Orthorhombic Sc2LiAgSe4 from first principles

Sc2LiAgSe4 was modelled from ScAgSe2 (P-421m) by replacing 50% of the Ag by Li in an ordered pattern.

We optimised the atoms and lattice with plane-wave HSE06 in VASP, keeping the symmetry. We then ran MGGAC (VASP) on the result. For comparison we relaxed it with r2SCAN (VASP) and the machine-learned potential PET-OMat-S.

Computing times, on virtual CPUs of a shared Intel Xeon server
Method | k-points | One run
HSE06 (VASP) | 2×2×2 | 6.8 min on 12 CPUs
r2SCAN (VASP) | 4×4×4 | 6.6 min on 4 CPUs
MGGAC (VASP) | 4×4×4 | 3.9 min on 4 CPUs
PET-OMat-S | n/a | under 1 s on 1 CPU
One run is the wall time to compute the 16-atom cell from scratch, at fixed geometry with those k-points, plus any analysis of its bands, orbitals and charges, which differs between methods. Semilocal runs correct the energies, forces and stresses of HSE06 (VASP) for a coarse k-mesh, and a single run's time leaves them out.

MGGAC is a meta-GGA whose exchange comes from a model hole and depends on the kinetic energy density alone. The HSE06 k-mesh is coarse, which can put its gap about 0.05 eV off.

Orthorhombic, Ima2 (No. 46), with a = 9.302 Å, b = 9.281 Å, c = 7.951 Å
Sc 4b (3/4, 0.243, 0.386), 4b (1/4, 0.257, 0.115)
Se 8c (0.551, 0.240, 0.134), 4b (1/4, 0.052, 0.360), 4b (1/4, 0.450, 0.372)
Li 4a (0, 0, 0.987)
Ag 4a (0, 0, 0.512)

Li has 4 Se at 2.54 to 2.56 Å; Sc has 6 Se at 2.69 to 2.85 Å; Ag has 4 Se at 2.64 to 2.67 Å.

Property | Method and value
Band gap (eV) | HSE06 gives 1.54, r2SCAN gives 0.95, MGGAC gives 1.20
Formation energy (eV/atom) | HSE06 gives −1.507, r2SCAN gives −1.516, PET-OMat-S gives −1.303
Volume per atom (Å³) | HSE06 gives 21.45, r2SCAN gives 21.53, PET-OMat-S gives 21.66
Bulk modulus (GPa) | PET-OMat-S gives 55
Harmonic-mean electron mass (m_e) | r2SCAN gives 0.683
Harmonic-mean hole mass (m_e) | r2SCAN gives 0.59

In HSE06 the valence edge is mainly Se p.

At 0 K, PET-OMat-S finds no imaginary vibration at the zone centre.